Relaxed structures: RuIr3

Films of RuIr3 were cut with (10-10) or (11-20) faces. Each has the bulk's composition, and bare surfaces. Indices refer to the conventional cell of the ordered crystal (R-3m). On the cubic axes of the simpler crystal in which Ru and Ir aren't told apart, (10-10) is of the type {211} and (11-20) is of the type {110}. The in-plane lattice was held at the bulk's, and all atoms relaxed.

RuIr3 (R-3m), relaxed in r2SCAN (VASP):
{"group": "R-3m", "cell": {"a": 2.712, "c": 26.604}, "sites": [["Ir", "3b", 0, 0, 0.5], ["Ir", "6c", 0, 0, 0.2514], ["Ru", "3a", 0, 0, 0]]}

RuIr3 (R-3m), relaxed in PBEsol (VASP):
{"group": "R-3m", "cell": {"a": 2.698, "c": 26.454}, "sites": [["Ir", "3b", 0, 0, 0.5], ["Ir", "6c", 0, 0, 0.2514], ["Ru", "3a", 0, 0, 0]]}

The (10-10) surface of RuIr3 (R-3m), 7.8 Å film, relaxed in r2SCAN (VASP):
40
Lattice="2.7116 0 0 0 26.6039 0 0 0 20.0101" pbc="T T F"
Ir 1.356 4.341 6.612
Ir 1.356 10.978 6.605
Ru 1.356 17.652 6.645
Ir 1.356 24.292 6.636
Ir 0 2.196 7.385
Ru 0 8.881 7.387
Ir 0 15.545 7.359
Ir 0 22.152 7.384
Ru 1.356 0.008 8.039
Ir 1.356 6.686 7.986
Ir 1.356 13.312 7.969
Ir 1.356 19.935 8.004
Ir 0 4.446 8.848
Ir 0 11.061 8.832
Ru 0 17.734 8.793
Ir 0 24.422 8.867
Ir 1.356 2.163 9.685
Ru 1.356 8.863 9.655
Ir 1.356 15.564 9.677
Ir 1.356 22.145 9.7
Ir 0 6.705 10.326
Ir 0 13.327 10.31
Ir 0 19.907 10.333
Ru 0 0.005 10.356
Ir 1.356 11.05 11.143
Ir 1.356 4.421 11.162
Ru 1.356 17.738 11.217
Ir 1.356 24.411 11.178
Ir 0 2.182 12.024
Ru 0 8.86 11.971
Ir 0 15.537 12.006
Ir 0 22.16 12.041
Ir 1.356 6.672 12.625
Ir 1.356 13.32 12.626
Ru 1.356 26.591 12.623
Ir 1.356 19.927 12.651
Ir 0 4.527 13.398
Ir 0 11.18 13.374
Ru 0 17.82 13.365
Ir 0 24.494 13.405

The (10-10) surface of RuIr3 (R-3m), 7.8 Å film, relaxed in PBEsol (VASP):
40
Lattice="2.6982 0 0 0 26.4536 0 0 0 20.0101" pbc="T T F"
Ir 1.349 4.326 6.625
Ir 1.349 10.918 6.631
Ir 1.349 24.158 6.64
Ru 1.349 17.553 6.661
Ir 0 2.189 7.388
Ru 0 8.83 7.405
Ir 0 15.458 7.375
Ir 0 22.026 7.385
Ru 1.349 0.008 8.042
Ir 1.349 6.647 8.004
Ir 1.349 13.234 7.989
Ir 1.349 19.818 8.008
Ru 0 17.633 8.81
Ir 0 4.421 8.854
Ir 0 10.999 8.85
Ir 0 24.284 8.862
Ir 1.349 2.154 9.676
Ru 1.349 8.812 9.664
Ir 1.349 15.472 9.68
Ir 1.349 22.022 9.689
Ru 0 0.006 10.346
Ir 0 6.664 10.334
Ir 0 13.25 10.321
Ir 0 19.799 10.33
Ir 1.349 10.987 11.148
Ir 1.349 4.397 11.156
Ru 1.349 17.638 11.2
Ir 1.349 24.272 11.16
Ir 0 2.171 12.006
Ru 0 8.81 11.968
Ir 0 15.454 12.003
Ir 0 22.038 12.021
Ir 1.349 6.629 12.622
Ir 1.349 13.245 12.625
Ir 1.349 19.813 12.635
Ru 1.349 26.441 12.605
Ru 0 17.718 13.349
Ir 0 4.492 13.385
Ir 0 11.113 13.37
Ir 0 24.353 13.379

The (11-20) surface of RuIr3 (R-3m), 12.1 Å film, relaxed in r2SCAN (VASP):
36
Lattice="9.0051 0.0011 0 -0.8171 4.6249 0 0 0 23.7928" pbc="T T F"
Ir 4.503 0.001 6.59
Ir 2.035 1.15 6.609
Ru -0.409 2.312 6.638
Ir 6.153 3.476 6.609
Ru 0 0 7.748
Ir 6.58 1.177 7.804
Ir 4.094 2.313 7.773
Ir 1.608 3.449 7.804
Ir 4.503 0.001 9.195
Ir 2.015 1.144 9.2
Ru -0.409 2.312 9.188
Ir 6.173 3.482 9.2
Ru 0 0 10.562
Ir 6.587 1.166 10.564
Ir 4.094 2.313 10.554
Ir 1.601 3.461 10.564
Ir 4.503 0.001 11.896
Ir 2.011 1.152 11.896
Ru -0.409 2.312 11.896
Ir 6.177 3.474 11.896
Ru 0 0 13.231
Ir 6.587 1.166 13.229
Ir 4.094 2.313 13.238
Ir 1.601 3.461 13.229
Ir 4.503 0.001 14.598
Ir 2.015 1.144 14.593
Ru -0.409 2.312 14.605
Ir 6.173 3.482 14.593
Ru 0 0 16.045
Ir 6.58 1.177 15.989
Ir 4.094 2.313 16.02
Ir 1.608 3.449 15.989
Ir 4.503 0.001 17.203
Ir 2.035 1.15 17.183
Ru -0.409 2.312 17.155
Ir 6.153 3.476 17.183

The (11-20) surface of RuIr3 (R-3m), 12.1 Å film, relaxed in PBEsol (VASP):
36
Lattice="8.9544 0 0 -0.813 4.6021 0 0 0 23.7928" pbc="T T F"
Ir 4.477 0 6.614
Ir 2.023 1.144 6.632
Ir 6.119 3.458 6.632
Ru -0.407 2.301 6.66
Ru 0 0 7.78
Ir 6.541 1.168 7.82
Ir 4.071 2.301 7.792
Ir 1.6 3.434 7.82
Ir 4.477 0 9.215
Ir 2.004 1.139 9.22
Ru -0.407 2.301 9.201
Ir 6.137 3.463 9.22
Ru 0 0 10.567
Ir 6.549 1.159 10.565
Ir 4.071 2.301 10.557
Ir 1.593 3.443 10.565
Ir 4.477 0 11.896
Ir 2 1.146 11.896
Ru -0.407 2.301 11.896
Ir 6.141 3.456 11.896
Ru 0 0 13.226
Ir 6.549 1.159 13.228
Ir 4.071 2.301 13.236
Ir 1.593 3.443 13.228
Ir 4.477 0 14.578
Ir 2.004 1.139 14.573
Ru -0.407 2.301 14.592
Ir 6.137 3.463 14.573
Ru 0 0 16.013
Ir 6.541 1.168 15.973
Ir 4.071 2.301 16
Ir 1.6 3.434 15.973
Ru -0.407 2.301 17.132
Ir 4.477 0 17.179
Ir 2.023 1.144 17.16
Ir 6.119 3.458 17.16
